Relaxed structures: BaPbSn2O6

The amount of F in BaPbSn2O6 was varied, by putting it in place of one O atom (6-fold site) in cells of 20 and 10 atoms. In each cell the atoms and the lattice relaxed.

BaPbSn2O6 (Amm2), relaxed in PBE+D3 (SIESTA):
{"group": "Amm2", "cell": {"a": 8.337, "b": 5.897, "c": 5.938}, "sites": [["Ba", "2a", 0, 0, 0.0011], ["O", "2a", 0, 0, 0.5028], ["O", "2b", 0.5, 0, 0.5357], ["O", "8f", 0.2502, 0.2361, 0.7684], ["Pb", "2b", 0.5, 0, 0.948], ["Sn", "4c", 0.2512, 0, 0.4983]]}

F substituting for O (6-fold site) in BaPbSn2O6 (Amm2), 8.33% F, relaxed in r2SCAN (our DFT code):
20
Lattice="0 5.8644 0 -5.8982 0 -0.0119 2.9318 2.9322 8.4777" pbc="T T T"
O -5.674 2.932 0.036
Pb -3.27 2.932 0.265
Sn -2.91 5.864 1.928
O -4.289 1.529 2.067
Sn -0.015 2.932 2.128
O -4.289 4.335 2.067
O -1.441 1.441 2.212
O -1.441 4.424 2.212
Ba -2.931 2.932 4.206
O 0.11 2.932 4.212
F -3.017 5.864 4.205
Ba 0.009 5.864 4.212
O -1.449 4.423 6.204
O -1.449 7.305 6.204
Sn -0.024 2.932 6.294
O 1.6 4.336 6.35
O 1.6 7.393 6.35
Sn -2.919 5.864 6.483
Pb 2.612 2.932 8.158
O 0.207 2.932 8.376

F substituting for O (6-fold site) in BaPbSn2O6 (Amm2), 8.33% F, relaxed in PBEsol (our DFT code):
20
Lattice="0 5.856 0 -5.8936 0 -0.0119 2.9296 2.928 8.4649" pbc="T T T"
O -5.663 2.928 0.036
Pb -3.262 2.928 0.288
Sn -2.908 5.856 1.93
O -4.281 1.534 2.065
Sn -0.019 2.928 2.13
O -4.281 4.322 2.065
O -1.443 1.438 2.244
O -1.443 4.418 2.244
Ba -2.937 2.928 4.2
O 0.141 2.928 4.205
F -3.049 5.856 4.199
Ba -0.001 5.856 4.205
O -1.451 4.418 6.159
O -1.451 7.294 6.159
Sn -0.028 2.928 6.28
O 1.604 4.322 6.339
O 1.604 7.39 6.339
Sn -2.918 5.856 6.469
Pb 2.615 2.928 8.121
O 0.213 2.928 8.363

F substituting for O (6-fold site) in BaPbSn2O6 (Amm2), 8.33% F, relaxed in PBE+D3 (SIESTA):
20
Lattice="0 5.9501 0 -5.9942 0 -0.0123 2.9798 2.975 8.6002" pbc="T T T"
O -5.748 2.975 0.037
Pb -3.302 2.975 0.309
Sn -2.964 5.95 1.965
O -4.349 1.568 2.099
O -4.349 4.382 2.099
Sn -0.029 2.975 2.168
O -1.475 1.46 2.322
O -1.475 4.49 2.322
Ba -3 2.975 4.266
O 0.183 2.975 4.273
F -3.142 5.95 4.265
Ba -0.002 5.95 4.273
O -1.482 4.49 6.214
O -1.482 7.41 6.214
Sn -0.037 2.975 6.376
O 1.637 4.383 6.44
O 1.637 7.518 6.44
Sn -2.973 5.95 6.567
Pb 2.674 2.975 8.236
O 0.228 2.975 8.497

F substituting for O (6-fold site) in BaPbSn2O6 (Amm2), 16.7% F, relaxed in r2SCAN (our DFT code):
10
Lattice="2.9605 -2.9468 -0.0112 2.9605 2.9468 -0.0112 -0.0675 0 8.8515" pbc="T T T"
Pb 5.605 0 0.295
O 1.595 -1.556 2.104
Sn 2.946 0 2.058
O 1.595 1.556 2.104
F 2.952 0 4.264
Ba -0.028 0 4.646
O 1.477 -1.486 6.42
O 1.477 1.486 6.42
Sn 2.928 0 6.781
O 3.146 0 8.818

F substituting for O (6-fold site) in BaPbSn2O6 (Amm2), 16.7% F, relaxed in PBEsol (our DFT code):
10
Lattice="2.9595 -2.9452 -0.0161 2.9595 2.9452 -0.0161 -0.0823 0 8.8183" pbc="T T T"
Pb 5.608 0 0.306
O 1.597 -1.562 2.1
Sn 2.94 0 2.054
O 1.597 1.562 2.1
F 2.942 0 4.256
Ba 5.872 0 4.615
O 1.462 -1.485 6.362
O 1.462 1.485 6.362
Sn 2.913 0 6.74
O 3.134 0 8.779

F substituting for O (6-fold site) in BaPbSn2O6 (Amm2), 16.7% F, relaxed in PBE+D3 (SIESTA):
10
Lattice="3.0092 -2.9941 -0.0188 3.0092 2.9941 -0.0188 -0.0912 0 8.9309" pbc="T T T"
Pb 5.711 0 0.31
O 1.633 -1.601 2.148
Sn 2.979 0 2.092
O 1.633 1.601 2.148
F 2.978 0 4.33
Ba 5.957 0 4.653
O 1.477 -1.511 6.413
O 1.477 1.511 6.413
Sn 2.95 0 6.809
O 3.191 0 8.89
